Relaxed structures from a DFT study of W on Al's site in Al2O3 (R-3c)

They can include metastable forms and reference structures, such as a clean host or a free molecule. Learned potentials proposed many of the starting structures, and made any amorphous part.

A periodic cell (Al75O114W, charge -5), relaxed in r2SCAN:
190
Lattice="7.1392 9.6176 4.3319 11.8987 -1.3739 -4.3319 -4.7595 10.9915 -4.3319" pbc="T T T"
O 8.069 7.973 -7.796
O 5.07 9.995 -7.592
O 8.166 11.094 -7.601
W 6.909 9.41 -6.683
Al 9.493 10.944 -6.247
Al 4.721 11.099 -6.232
Al 7.103 7.019 -5.981
O 8.799 4.216 -5.4
O 6.207 5.423 -5.43
O 10.993 5.467 -5.41
O 8.862 6.741 -5.393
O 4.067 6.759 -5.392
O 1.661 8.334 -5.408
O 11.197 8.34 -5.404
O 3.746 9.706 -5.394
O 1.596 10.885 -5.39
O 11.182 10.87 -5.417
O 6.336 11.057 -5.389
O 3.993 12.532 -5.388
O 8.811 12.471 -5.399
O 10.996 13.727 -5.396
O 6.224 13.776 -5.38
O 8.809 14.995 -5.386
O 8.673 9.583 -5.337
Al 5.062 8.409 -5.068
Al 7.133 4.132 -4.564
Al 11.899 4.111 -4.557
Al 0.044 8.202 -4.563
Al 2.356 12.347 -4.563
Al 11.905 12.342 -4.571
Al 9.62 16.509 -4.569
Al 9.585 8.244 -4.492
Al 7.148 12.38 -4.543
O 6.574 7.651 -4.354
Al 9.53 5.503 -4.084
Al -2.242 9.582 -4.13
Al 2.423 9.564 -4.055
Al 11.934 9.605 -4.086
Al 4.763 13.737 -4.077
Al 9.536 13.734 -4.08
Al 11.856 1.397 -4.039
Al 4.72 5.515 -4.042
Al 7.16 9.522 -4.049
Al 12.193 17.827 -3.538
O 12.787 16.152 -3.428
O 5.67 4.08 -3.255
O 7.856 5.404 -3.258
O 5.462 9.514 -3.266
O 15.067 15.104 -3.289
O 7.879 0.133 -3.232
O 10.198 1.382 -3.234
O 7.85 2.899 -3.243
O 12.63 2.866 -3.218
O 10.449 4.149 -3.229
O 3.038 5.341 -3.249
O 12.644 5.369 -3.215
O 0.737 6.943 -3.238
O 10.313 6.954 -3.24
O -1.398 8.196 -3.249
O 3.22 8.225 -3.16
O 12.823 8.231 -3.233
O 0.741 9.488 -3.235
O 10.349 9.523 -3.217
O -1.606 11.092 -3.236
O 3.105 11.109 -3.242
O 7.867 11.087 -3.243
O 12.64 11.079 -3.249
O 10.442 12.338 -3.246
O 0.928 12.36 -3.24
O 5.677 12.387 -3.209
O 12.635 13.534 -3.245
O -1.597 13.64 -3.237
O 3.108 13.62 -3.245
O 7.883 13.618 -3.24
O 5.527 15.206 -3.241
O 10.253 15.194 -3.216
O 8.096 16.479 -3.228
O 10.306 17.735 -3.2
O 8.273 8.336 -3.106
O 5.261 6.649 -2.826
Al 7.036 6.992 -2.658
Al 14.301 2.729 -2.385
Al 4.742 2.754 -2.396
Al 9.5 2.809 -2.389
Al 2.376 6.849 -2.364
Al -2.4 6.865 -2.407
Al 11.922 6.86 -2.382
Al 0.018 10.979 -2.393
Al 4.776 10.957 -2.399
Al 9.517 10.95 -2.395
Al 14.28 10.976 -2.413
Al 11.93 15.024 -2.389
Al 2.395 15.106 -2.421
Al 7.173 15.098 -2.39
Al 9.527 19.275 -2.401
Al 4.713 8.191 -1.99
Al 4.736 -0.018 -1.92
Al 2.347 4.108 -1.931
Al 11.927 4.12 -1.898
Al 7.122 4.16 -1.913
Al 0.002 8.221 -1.917
Al 14.292 8.235 -1.943
Al 2.4 12.344 -1.924
Al 7.14 12.319 -1.901
Al 11.889 12.334 -1.926
Al 16.68 12.361 -1.925
Al 0.023 16.502 -1.933
Al 4.784 16.455 -1.948
Al 9.56 16.478 -1.906
Al 9.526 8.222 -1.82
O 15.891 5.567 -1.175
O 6.419 8.118 -1.153
O 15.897 8.212 -1.175
O 4.079 17.916 -1.154
O 4.036 1.486 -1.075
O 1.46 2.742 -1.086
O 6.212 2.736 -1.078
O -0.73 4 -1.058
O 4.02 4.008 -1.089
O 8.801 4.017 -1.083
O 1.624 5.578 -1.069
O 11.202 5.596 -1.061
O 8.649 6.808 -1.094
O 13.372 6.868 -1.055
O 11.193 8.116 -1.054
O 3.996 9.722 -1.122
O 13.522 9.736 -1.103
O 1.465 10.973 -1.085
O 6.211 10.974 -1.077
O 10.99 10.984 -1.065
O 15.696 11.034 -1.098
O 4.036 12.24 -1.079
O 8.811 12.262 -1.117
O 13.534 12.253 -1.079
O 1.664 13.8 -1.073
O 6.431 13.825 -1.065
O 11.157 13.823 -1.076
O 3.879 15.053 -1.106
O 8.609 15.096 -1.074
O 1.701 16.289 -1.129
O 6.434 16.341 -1.075
O 6.261 19.201 -1.07
O 6.437 5.503 -0.958
O 3.747 6.875 -0.983
O 1.599 8.112 -1.039
O 8.831 9.741 -1.047
Al 16.507 9.651 -0.272
Al 2.421 1.421 -0.214
Al 4.761 5.517 -0.244
Al 9.533 5.497 -0.235
Al 2.395 9.58 -0.24
Al 11.897 9.606 -0.226
Al 4.777 13.701 -0.23
Al 9.509 13.709 -0.229
Al 2.434 17.724 -0.195
Al 7.114 9.574 -0.039
Al 7.147 6.832 0.145
Al 4.783 2.76 0.247
Al 4.756 10.938 0.235
Al 9.5 10.968 0.245
Al 14.2 11.058 0.241
Al 2.392 15.059 0.231
Al 11.929 6.848 0.263
Al 2.393 6.864 0.291
Al 7.147 15.075 0.264
O 7.91 8.243 0.954
O 5.587 9.571 0.997
O 3.078 10.896 1.042
O 7.895 10.921 1.002
O 5.486 4.199 1.111
O 3.292 5.447 1.08
O 8.106 5.449 1.075
O 5.497 6.735 1.078
O 10.291 6.738 1.086
O 12.635 8.346 1.092
O 3.085 8.36 1.094
O 10.436 9.59 1.108
O 12.571 10.889 1.081
O 5.484 12.439 1.112
O 10.242 12.458 1.084
O 3.314 13.708 1.079
O 8.035 13.694 1.093
O 5.501 14.974 1.096
Al 9.404 8.227 1.887
Al 7.151 12.222 1.94
Al 4.82 8.28 2.021
O 6.227 8.111 3.266
O 8.852 9.518 3.293
O 6.385 11.104 3.364
Al 7.133 9.503 3.843

A periodic cell (Al75O114W, charge -4, atomic moments summing to 1 μB), relaxed in r2SCAN:
190
Lattice="7.1392 9.6176 4.3319 11.8987 -1.3739 -4.3319 -4.7595 10.9915 -4.3319" pbc="T T T"
O 7.971 7.911 -7.603
O 8.134 11.065 -7.548
W 6.869 9.47 -6.669
Al 4.695 11.088 -6.396
Al 7.148 6.868 -6.237
Al 9.472 10.952 -6.239
O 4.072 6.781 -5.455
Al 4.884 8.398 -5.537
O 8.79 4.211 -5.387
O 6.223 5.463 -5.412
O 10.991 5.486 -5.379
O 8.817 6.733 -5.394
O 1.655 8.342 -5.403
O 11.161 8.333 -5.377
O 3.732 9.72 -5.41
O 11.149 10.854 -5.38
O 4.016 12.52 -5.391
O 8.794 12.465 -5.383
O 10.991 13.719 -5.383
O 6.229 13.763 -5.373
O 8.811 14.995 -5.403
O 8.589 9.58 -5.331
O 1.563 10.878 -5.337
O 6.279 10.971 -5.296
O 6.569 8.111 -5.015
Al 11.895 4.093 -4.568
Al 2.378 12.337 -4.554
Al 9.565 16.483 -4.563
Al 7.137 4.109 -4.548
Al 0.024 8.231 -4.535
Al 9.51 8.215 -4.516
Al 11.899 12.326 -4.545
Al 7.127 12.362 -4.536
Al 11.937 1.358 -4.112
Al 9.526 5.47 -4.077
Al -2.351 9.601 -4.066
Al 11.895 9.58 -4.068
Al 4.764 13.722 -4.071
Al 9.528 13.722 -4.087
Al 4.816 5.596 -4.045
Al 2.43 9.572 -4.029
Al 7.1 9.552 -3.958
Al 12.007 17.894 -4.001
O 9.997 -0.981 -3.533
O 12.827 16.286 -3.331
O 10.267 1.379 -3.247
O 7.842 2.89 -3.183
O 12.64 2.867 -3.231
O 5.683 4.129 -3.225
O 10.459 4.132 -3.224
O 3.144 5.397 -3.249
O 7.9 5.375 -3.212
O 12.638 5.366 -3.224
O 0.747 6.968 -3.23
O 10.255 6.954 -3.22
O -1.422 8.239 -3.222
O 3.252 8.234 -3.159
O 12.781 8.2 -3.221
O 0.738 9.492 -3.213
O 10.264 9.496 -3.202
O -1.644 11.079 -3.209
O 3.105 11.102 -3.222
O 7.868 11.091 -3.207
O 12.605 11.066 -3.221
O 10.434 12.345 -3.224
O 0.92 12.36 -3.208
O 5.684 12.395 -3.178
O -1.603 13.625 -3.196
O 3.105 13.616 -3.235
O 7.899 13.627 -3.249
O 12.635 13.555 -3.241
O 15.027 15.109 -3.238
O 5.509 15.225 -3.242
O 10.255 15.213 -3.243
O 8.092 16.489 -3.244
O 10.277 17.77 -3.212
O 7.872 0.086 -3.095
O 5.596 6.886 -3.104
O 8.135 8.246 -3.123
O 5.518 9.554 -3.133
Al 14.287 2.718 -2.393
Al 4.751 2.771 -2.38
Al 9.527 2.776 -2.389
Al 11.893 6.834 -2.391
Al -2.384 6.855 -2.388
Al 2.398 6.861 -2.38
Al -0.003 10.977 -2.379
Al 9.509 10.98 -2.372
Al 11.916 15.033 -2.403
Al 2.395 15.084 -2.381
Al 7.181 15.115 -2.41
Al 9.459 19.28 -2.364
Al 7.184 6.843 -2.318
Al 4.759 10.972 -2.332
Al 14.232 10.963 -2.331
Al 4.794 8.206 -2.093
Al 4.726 0.014 -1.881
Al 2.361 4.099 -1.906
Al 7.143 4.107 -1.899
Al 11.921 4.104 -1.915
Al 0.001 8.227 -1.901
Al 9.529 8.243 -1.873
Al 14.24 8.227 -1.941
Al 2.383 12.338 -1.904
Al 11.876 12.348 -1.901
Al 16.62 12.28 -1.946
Al 7.14 12.361 -1.886
Al 4.789 16.433 -1.896
Al 0.016 16.463 -1.898
Al 9.528 16.486 -1.922
O 15.891 8.107 -1.18
O 6.489 13.927 -1.161
O 6.21 2.733 -1.055
O -0.733 4.001 -1.104
O 4.044 4.013 -1.069
O 8.802 4.018 -1.052
O 1.651 5.601 -1.066
O 11.186 5.591 -1.065
O 15.949 5.591 -1.069
O 3.839 6.845 -1.056
O 13.36 6.85 -1.057
O 13.49 9.699 -1.062
O 1.439 10.965 -1.07
O 10.957 10.979 -1.054
O 4.017 12.234 -1.065
O 8.801 12.261 -1.056
O 1.655 13.807 -1.052
O 11.169 13.857 -1.09
O 3.876 15.04 -1.069
O 8.647 15.128 -1.08
O 1.687 16.312 -1.094
O 6.45 16.389 -1.084
O 4.067 17.904 -1.09
O 6.23 19.211 -1.057
O 4.014 1.487 -1.043
O 1.538 2.789 -1.024
O 6.452 5.564 -1.004
O 8.634 6.845 -1.028
O 1.631 8.113 -1.041
O 6.444 8.092 -1.032
O 11.166 8.114 -1.045
O 4.043 9.727 -1.041
O 8.797 9.723 -1.033
O 6.236 10.985 -1.034
O 13.471 12.261 -1.03
O 15.557 11.071 -0.906
Al 16.763 9.676 -0.674
Al 2.354 1.39 -0.208
Al 4.773 5.493 -0.227
Al 9.539 5.476 -0.203
Al 2.407 9.592 -0.246
Al 7.113 9.586 -0.212
Al 11.877 9.609 -0.202
Al 4.909 13.682 -0.226
Al 9.551 13.762 -0.212
Al 2.421 17.773 -0.213
Al 2.389 6.843 0.246
Al 11.911 6.86 0.249
Al 4.761 2.735 0.265
Al 7.149 6.858 0.304
Al 4.753 11.012 0.347
Al 9.495 10.992 0.28
Al 14.238 11.003 0.331
Al 2.421 15.029 0.269
Al 7.148 15.107 0.263
O 5.497 4.208 1.11
O 3.313 5.471 1.108
O 8.083 5.47 1.118
O 5.499 6.725 1.126
O 10.28 6.735 1.096
O 3.09 8.316 1.082
O 7.911 8.319 1.133
O 12.594 8.346 1.11
O 5.722 9.508 1.09
O 10.425 9.607 1.12
O 2.997 10.849 1.079
O 7.856 10.866 1.1
O 12.569 10.888 1.116
O 10.261 12.473 1.092
O 8.122 13.772 1.09
O 5.506 15.096 1.079
O 3.28 13.675 1.151
Al 6.897 12.405 1.691
Al 4.742 8.22 1.947
O 5.155 11.766 1.934
Al 9.548 8.194 1.964
Al 7.2 9.585 2.451
O 6.252 8.206 3.304
O 8.847 9.452 3.29
O 6.675 11.001 3.407

A periodic cell (Al75O114W, charge -4, atomic moments summing to 1 μB), relaxed in r2SCAN:
190
Lattice="7.1392 9.6176 4.3319 11.8987 -1.3739 -4.3319 -4.7595 10.9915 -4.3319" pbc="T T T"
O 7.951 7.895 -7.592
O 8.119 11.071 -7.527
W 6.873 9.486 -6.674
Al 4.693 11.096 -6.383
Al 7.204 6.737 -6.269
Al 9.475 10.96 -6.233
O 8.8 4.189 -5.369
O 6.23 5.425 -5.392
O 11.007 5.469 -5.394
O 8.855 6.691 -5.392
O 4.099 6.795 -5.42
O 1.649 8.346 -5.404
O 11.167 8.326 -5.384
O 3.721 9.718 -5.39
O 11.159 10.854 -5.381
O 4.014 12.533 -5.379
O 8.803 12.479 -5.382
O 10.998 13.717 -5.384
O 6.23 13.793 -5.358
O 8.819 15.007 -5.398
O 8.636 9.59 -5.315
O 1.552 10.879 -5.317
O 6.299 11.012 -5.311
O 6.676 8.056 -5.13
Al 4.927 8.44 -5.032
Al 11.901 4.082 -4.567
Al 2.374 12.343 -4.553
Al 9.599 16.514 -4.565
Al 7.134 4.091 -4.527
Al 0.019 8.239 -4.548
Al 9.529 8.2 -4.526
Al 11.904 12.332 -4.546
Al 7.139 12.398 -4.547
Al 11.92 1.353 -4.141
Al 9.525 5.473 -4.075
Al 4.789 5.556 -4.054
Al -2.364 9.585 -4.065
Al 11.897 9.588 -4.07
Al 4.761 13.733 -4.071
Al 9.54 13.74 -4.089
Al 2.396 9.589 -4.047
Al 7.191 9.602 -4.016
Al 12.143 17.93 -3.696
O 9.93 -0.918 -3.493
O 5.493 9.483 -3.308
O 7.904 13.632 -3.255
O 12.868 16.26 -3.283
O 10.279 1.415 -3.22
O 7.832 2.901 -3.181
O 12.637 2.878 -3.233
O 5.669 4.126 -3.211
O 10.453 4.151 -3.218
O 3.133 5.387 -3.244
O 7.879 5.389 -3.218
O 12.639 5.374 -3.227
O 0.745 6.972 -3.241
O 10.255 6.957 -3.218
O -1.425 8.219 -3.229
O 3.256 8.234 -3.194
O 12.783 8.202 -3.236
O 0.727 9.49 -3.215
O 10.268 9.492 -3.198
O -1.651 11.072 -3.211
O 3.109 11.098 -3.223
O 7.886 11.108 -3.212
O 12.608 11.069 -3.22
O 0.921 12.36 -3.205
O 5.685 12.392 -3.187
O 10.439 12.354 -3.221
O -1.6 13.616 -3.181
O 3.109 13.619 -3.226
O 12.644 13.555 -3.232
O 15.058 15.085 -3.217
O 5.506 15.237 -3.247
O 10.273 15.215 -3.23
O 8.103 16.499 -3.249
O 10.297 17.764 -3.214
O 7.837 0.114 -3.057
O 5.517 6.901 -3.129
O 8.118 8.24 -3.144
Al 14.282 2.722 -2.399
Al 4.735 2.765 -2.37
Al 9.526 2.792 -2.383
Al -2.334 6.825 -2.383
Al 11.896 6.841 -2.387
Al 2.391 6.855 -2.393
Al 7.146 6.858 -2.364
Al -0.007 10.979 -2.379
Al 4.774 10.958 -2.383
Al 9.52 10.981 -2.37
Al 11.917 15.035 -2.387
Al 2.395 15.086 -2.378
Al 7.191 15.132 -2.432
Al 9.482 19.269 -2.366
Al 14.239 10.955 -2.337
Al 4.754 8.204 -2.028
Al 4.729 0.01 -1.88
Al 2.342 4.082 -1.894
Al 7.132 4.116 -1.889
Al 11.929 4.117 -1.914
Al 0.009 8.224 -1.908
Al 9.522 8.236 -1.878
Al 14.238 8.229 -1.949
Al 2.39 12.331 -1.903
Al 11.882 12.345 -1.9
Al 16.608 12.275 -1.872
Al 7.134 12.367 -1.89
Al 4.784 16.438 -1.903
Al 0.015 16.463 -1.907
Al 9.568 16.505 -1.914
O 15.867 8.153 -1.223
O 6.486 13.95 -1.194
O -0.734 4.002 -1.11
O 4.04 4.009 -1.068
O 8.792 4.033 -1.056
O 1.651 5.6 -1.074
O 11.184 5.604 -1.064
O 15.93 5.552 -1.11
O 3.837 6.849 -1.064
O 13.357 6.862 -1.062
O 1.636 8.111 -1.06
O 6.418 8.101 -1.069
O 4.044 9.696 -1.087
O 13.482 9.7 -1.073
O 6.235 10.92 -1.123
O 1.442 10.959 -1.076
O 10.954 10.984 -1.052
O 4.028 12.214 -1.071
O 8.791 12.264 -1.057
O 11.167 13.85 -1.076
O 3.881 15.041 -1.066
O 8.654 15.142 -1.082
O 1.689 16.307 -1.083
O 6.444 16.396 -1.086
O 4.054 17.911 -1.089
O 6.224 19.211 -1.059
O 4.014 1.484 -1.039
O 6.206 2.736 -1.049
O 1.55 2.78 -0.987
O 6.432 5.574 -1.017
O 8.612 6.854 -1.037
O 11.162 8.118 -1.048
O 8.792 9.722 -1.04
O 13.48 12.251 -1.029
O 1.665 13.802 -1.046
O 15.557 11.053 -0.896
Al 16.745 9.643 -0.693
Al 2.352 1.38 -0.196
Al 4.76 5.491 -0.221
Al 9.534 5.492 -0.21
Al 2.399 9.582 -0.246
Al 7.112 9.579 -0.212
Al 11.875 9.609 -0.203
Al 4.917 13.666 -0.237
Al 9.54 13.76 -0.214
Al 2.399 17.786 -0.237
Al 2.386 6.846 0.247
Al 7.158 15.124 0.227
Al 4.758 2.733 0.272
Al 7.136 6.85 0.278
Al 11.919 6.863 0.252
Al 4.744 10.997 0.334
Al 9.49 10.991 0.279
Al 14.227 11.001 0.338
Al 2.433 15.016 0.267
O 2.999 10.855 1.046
O 5.5 4.206 1.112
O 3.307 5.458 1.083
O 8.077 5.473 1.114
O 5.497 6.727 1.117
O 10.27 6.744 1.095
O 3.089 8.318 1.069
O 7.893 8.324 1.116
O 12.595 8.349 1.116
O 5.703 9.513 1.077
O 10.417 9.607 1.115
O 7.837 10.877 1.084
O 12.554 10.892 1.116
O 10.244 12.471 1.098
O 3.318 13.66 1.148
O 8.111 13.775 1.074
O 5.522 15.039 1.077
Al 6.834 12.443 1.489
O 5.162 11.803 1.917
Al 4.736 8.216 2.024
Al 9.531 8.204 1.959
Al 7.177 9.596 2.458
O 6.228 8.209 3.317
O 8.834 9.453 3.283
O 6.641 10.958 3.442

A periodic cell (Al31O48W, charge -1, atomic moments summing to 1.9 μB), relaxed in r2SCAN:
80
Lattice="-4.7595 -8.2436 0 -9.5189 0 0 -4.7595 -2.7479 -8.6638" pbc="T T T"
Al -14.254 -8.212 -8.444
Al -9.512 -8.13 -8.446
Al -11.796 -4.116 -8.446
Al -7.178 -4.145 -8.446
O -13.39 -9.559 -7.596
O -8.439 -9.361 -7.625
O -15.853 -8.285 -7.597
O -11.157 -8.319 -7.586
O -13.52 -6.789 -7.597
O -8.75 -6.689 -7.608
O -10.93 -5.496 -7.608
O -6.19 -5.476 -7.586
O -13.399 -4.429 -7.625
O -8.805 -4.204 -7.607
O -11.137 -2.594 -7.587
O -6.647 -2.599 -7.627
W -4.736 -2.715 -6.862
Al -11.878 -6.844 -6.736
Al -7.108 -6.838 -6.736
Al -9.499 -2.71 -6.736
Al -9.495 -5.463 -6.282
Al -11.941 -9.559 -6.246
Al -16.578 -9.541 -6.247
Al -14.244 -5.535 -6.247
O -7.87 -8.083 -5.454
O -12.575 -5.563 -5.454
O -8.04 -2.747 -5.454
O -14.962 -9.698 -5.42
O -10.294 -9.639 -5.39
O -12.615 -8.083 -5.419
O -15.186 -6.857 -5.42
O -10.411 -6.829 -5.434
O -7.854 -5.576 -5.434
O -5.481 -4.07 -5.392
O -10.22 -3.988 -5.435
O -12.709 -2.684 -5.392
Al -9.499 -8.191 -4.582
Al -11.855 -4.096 -4.583
Al -7.13 -4.104 -4.583
Al -14.254 -8.211 -4.379
Al -11.884 -6.834 -4.112
Al -7.113 -6.848 -4.112
Al -9.486 -2.709 -4.112
Al -4.735 -2.715 -4.109
O -6.272 -8.213 -3.335
O -13.487 -6.878 -3.336
O -8.779 -6.941 -3.276
O -11.133 -5.343 -3.277
O -8.573 -4.105 -3.277
O -3.811 -4.082 -3.276
O -6.381 -2.833 -3.275
O -8.725 -1.297 -3.336
O -4.013 -1.231 -3.275
O -10.957 -8.199 -3.25
O -6.395 -5.361 -3.25
O -11.132 -2.83 -3.249
Al -4.715 -5.532 -2.46
Al -7.185 -1.326 -2.46
Al -2.306 -1.29 -2.46
Al -9.495 -5.464 -2.437
Al -9.505 -8.229 -1.965
Al -11.885 -4.073 -1.966
Al -7.096 -4.089 -1.966
O -12.523 -8.311 -1.055
O -7.862 -8.325 -1.132
O -10.208 -6.725 -1.109
O -5.516 -6.664 -1.055
O -8.047 -5.451 -1.109
O -12.788 -5.448 -1.133
O -10.23 -4.217 -1.109
O -5.459 -4.192 -1.104
O -7.836 -2.62 -1.133
O -3.097 -2.606 -1.104
O -10.446 -1.419 -1.055
O -5.651 -1.352 -1.105
Al -14.254 -8.212 -0.75
Al -4.736 -2.716 -0.275
Al -11.816 -6.768 -0.245
Al -7.205 -6.822 -0.245
Al -9.464 -2.802 -0.245

A periodic cell (Al31O48W, charge -3), relaxed in r2SCAN:
80
Lattice="-4.7595 -8.2436 0 -9.5189 0 0 -4.7595 -2.7479 -8.6638" pbc="T T T"
Al -14.25 -8.211 -8.457
Al -9.525 -8.226 -8.391
Al -11.859 -4.065 -8.4
Al -7.114 -4.122 -8.407
O -13.425 -9.541 -7.607
O -8.32 -9.269 -7.584
O -15.808 -8.26 -7.606
O -11.191 -8.289 -7.593
O -13.52 -6.827 -7.608
O -8.768 -6.702 -7.602
O -10.934 -5.479 -7.602
O -6.205 -5.51 -7.593
O -13.381 -4.554 -7.605
O -8.795 -4.217 -7.603
O -11.095 -2.587 -7.592
O -6.775 -2.569 -7.601
W -4.733 -2.7 -6.93
Al -7.108 -6.866 -6.749
Al -11.905 -6.829 -6.747
Al -9.471 -2.697 -6.748
Al -11.882 -9.578 -6.254
Al -14.259 -5.474 -6.255
Al -9.497 -5.464 -6.294
Al -16.61 -9.577 -6.246
O -14.97 -9.699 -5.419
O -12.607 -8.093 -5.421
O -7.858 -8.073 -5.437
O -15.18 -6.842 -5.421
O -10.41 -6.822 -5.432
O -12.575 -5.572 -5.442
O -7.86 -5.576 -5.434
O -5.508 -4.072 -5.359
O -10.216 -3.992 -5.433
O -12.685 -2.7 -5.355
O -8.05 -2.743 -5.44
O -10.288 -9.606 -5.349
Al -9.491 -8.186 -4.576
Al -11.856 -4.1 -4.578
Al -7.134 -4.1 -4.579
Al -14.252 -8.21 -4.394
Al -4.735 -2.713 -4.161
Al -11.884 -6.841 -4.121
Al -7.105 -6.843 -4.121
Al -9.491 -2.705 -4.12
O -6.275 -8.219 -3.356
O -13.489 -6.871 -3.356
O -8.718 -1.298 -3.353
O -8.776 -6.935 -3.282
O -6.405 -5.356 -3.252
O -11.131 -5.348 -3.282
O -8.579 -4.106 -3.283
O -3.817 -4.084 -3.268
O -6.379 -2.827 -3.267
O -4.009 -1.234 -3.267
O -10.95 -8.191 -3.246
O -11.128 -2.84 -3.246
Al -9.495 -5.465 -2.436
Al -4.719 -5.538 -2.445
Al -7.189 -1.322 -2.445
Al -2.299 -1.288 -2.447
Al -9.508 -8.241 -1.96
Al -11.895 -4.07 -1.96
Al -7.086 -4.086 -1.961
O -7.863 -8.319 -1.151
O -7.845 -2.625 -1.152
O -12.503 -8.298 -1.113
O -10.209 -6.724 -1.123
O -5.546 -6.656 -1.126
O -12.783 -5.459 -1.148
O -8.048 -5.455 -1.124
O -10.228 -4.217 -1.125
O -5.461 -4.2 -1.094
O -3.097 -2.61 -1.093
O -10.445 -1.439 -1.11
O -5.654 -1.353 -1.094
Al -14.255 -8.207 -0.682
Al -4.74 -2.723 -0.262
Al -11.818 -6.771 -0.23
Al -7.201 -6.83 -0.235
Al -9.464 -2.797 -0.237

A periodic cell (Al31O48W, charge -2, atomic moments summing to 0.9 μB), relaxed in r2SCAN:
80
Lattice="-4.7595 -8.2436 0 -9.5189 0 0 -4.7595 -2.7479 -8.6638" pbc="T T T"
Al -14.275 -8.213 -8.407
Al -9.516 -8.241 -8.382
Al -11.872 -4.096 -8.434
Al -7.151 -4.107 -8.401
O -13.445 -4.375 -7.695
O -13.397 -9.578 -7.567
O -8.453 -9.462 -7.607
O -15.884 -8.28 -7.565
O -11.186 -8.323 -7.576
O -13.552 -6.776 -7.572
O -8.79 -6.73 -7.571
O -10.973 -5.489 -7.575
O -6.23 -5.481 -7.595
O -8.813 -4.23 -7.569
O -11.112 -2.605 -7.632
O -6.608 -2.612 -7.571
Al -11.932 -6.85 -6.725
Al -7.13 -6.816 -6.711
Al -9.522 -2.728 -6.724
W -4.722 -2.786 -6.482
Al -16.601 -9.519 -6.289
Al -11.933 -9.595 -6.243
Al -9.553 -5.487 -6.248
Al -14.286 -5.349 -6.218
O -14.957 -9.661 -5.414
O -12.662 -8.086 -5.396
O -7.875 -8.086 -5.394
O -15.216 -6.843 -5.393
O -10.463 -6.833 -5.39
O -12.626 -5.607 -5.391
O -7.959 -5.629 -5.373
O -10.239 -4 -5.398
O -8.12 -2.717 -5.377
O -10.448 -9.527 -5.263
O -5.805 -4.237 -5.293
O -12.426 -2.601 -5.349
Al -14.288 -8.192 -4.561
Al -11.93 -4.089 -4.595
Al -9.531 -8.198 -4.545
Al -7.308 -4.129 -4.516
Al -7.15 -6.852 -4.078
Al -11.914 -6.842 -4.077
Al -4.856 -2.757 -4.081
Al -9.568 -2.695 -4.084
O -3.858 -4.099 -3.251
O -11.016 -8.183 -3.175
O -6.236 -8.226 -3.228
O -13.573 -6.952 -3.226
O -8.812 -6.962 -3.23
O -11.184 -5.357 -3.235
O -8.657 -4.108 -3.228
O -6.466 -2.858 -3.209
O -11.148 -2.833 -3.17
O -8.81 -1.226 -3.223
O -4.065 -1.244 -3.234
O -6.473 -5.412 -3.146
Al -9.547 -5.483 -2.383
Al -4.777 -5.472 -2.384
Al -7.163 -1.363 -2.393
Al -2.41 -1.353 -2.397
Al -14.297 -8.231 -1.885
Al -9.546 -8.226 -1.917
Al -11.901 -4.091 -1.932
Al -7.146 -4.122 -1.899
O -12.632 -8.333 -1.08
O -7.901 -8.337 -1.092
O -10.258 -6.728 -1.078
O -12.817 -5.462 -1.105
O -8.079 -5.483 -1.063
O -10.254 -4.218 -1.074
O -5.491 -4.222 -1.067
O -7.871 -2.648 -1.117
O -3.13 -2.62 -1.075
O -10.463 -1.351 -1.057
O -5.681 -1.373 -1.077
O -5.491 -6.75 -1.036
Al -7.164 -6.865 -0.21
Al -11.899 -6.836 -0.241
Al -9.504 -2.742 -0.222
Al -4.762 -2.746 -0.221

A periodic cell (Al31O48W, charge -5), relaxed in r2SCAN:
80
Lattice="-4.7595 -8.2436 0 -9.5189 0 0 -4.7595 -2.7479 -8.6638" pbc="T T T"
Al -9.552 -8.206 -8.486
Al -14.293 -8.305 -8.356
Al -7.135 -4.102 -8.444
Al -12.089 -3.895 -7.91
O -8.609 -9.463 -7.77
O -13.681 -4.64 -7.794
O -10.894 -2.599 -7.779
O -6.352 -5.604 -7.678
O -13.302 -9.624 -7.614
O -15.944 -8.377 -7.561
O -11.165 -8.321 -7.616
O -8.865 -6.733 -7.612
O -11.04 -5.456 -7.571
O -8.791 -4.248 -7.602
O -6.481 -2.608 -7.587
O -13.547 -6.973 -7.459
Al -7.207 -6.939 -6.783
Al -11.923 -6.903 -6.722
Al -9.451 -2.719 -6.743
W -4.44 -2.857 -6.532
Al -14.355 -5.609 -6.402
Al -11.857 -9.645 -6.285
Al -9.551 -5.476 -6.284
Al -16.69 -9.731 -5.94
O -14.841 -9.635 -5.563
O -5.681 -4.301 -5.483
O -10.266 -4.003 -5.457
O -8.05 -2.767 -5.453
O -10.317 -9.569 -5.384
O -12.568 -8.166 -5.385
O -7.893 -8.109 -5.389
O -15.233 -6.931 -5.421
O -10.437 -6.832 -5.411
O -12.662 -5.711 -5.41
O -7.929 -5.656 -5.438
Al -12.254 -3.91 -5.087
Al -14.216 -8.251 -4.596
Al -7.206 -4.146 -4.624
Al -9.549 -8.21 -4.541
O -11.671 -2.362 -4.255
Al -7.134 -6.88 -4.123
Al -11.88 -6.8 -4.078
Al -4.781 -2.73 -4.111
Al -9.737 -2.777 -4.028
O -6.212 -8.24 -3.267
O -13.55 -6.96 -3.259
O -8.783 -6.984 -3.261
O -6.415 -5.418 -3.254
O -8.608 -4.209 -3.331
O -6.427 -2.886 -3.318
O -8.797 -1.231 -3.266
O -11.014 -8.201 -3.221
O -11.129 -5.398 -3.192
O -3.832 -4.104 -3.236
O -4.099 -1.218 -3.246
Al -2.356 -1.489 -2.569
Al -9.515 -5.544 -2.366
Al -4.745 -5.465 -2.438
O -10.599 -2.874 -2.43
Al -7.16 -1.4 -2.322
Al -11.845 -4.166 -1.963
Al -7.16 -4.167 -2
Al -9.538 -8.279 -1.916
Al -14.279 -8.2 -1.918
O -7.948 -2.744 -1.281
O -5.668 -1.432 -1.195
O -12.645 -8.37 -1.057
O -7.908 -8.35 -1.1
O -10.239 -6.804 -1.102
O -5.518 -6.706 -1.149
O -12.821 -5.47 -1.14
O -8.023 -5.542 -1.124
O -5.517 -4.211 -1.113
O -3.147 -2.634 -1.134
O -10.467 -1.143 -0.964
O -10.222 -4.449 -0.938
Al -9.636 -2.739 -0.629
Al -4.816 -2.697 -0.272
Al -11.902 -6.859 -0.173
Al -7.136 -6.901 -0.25
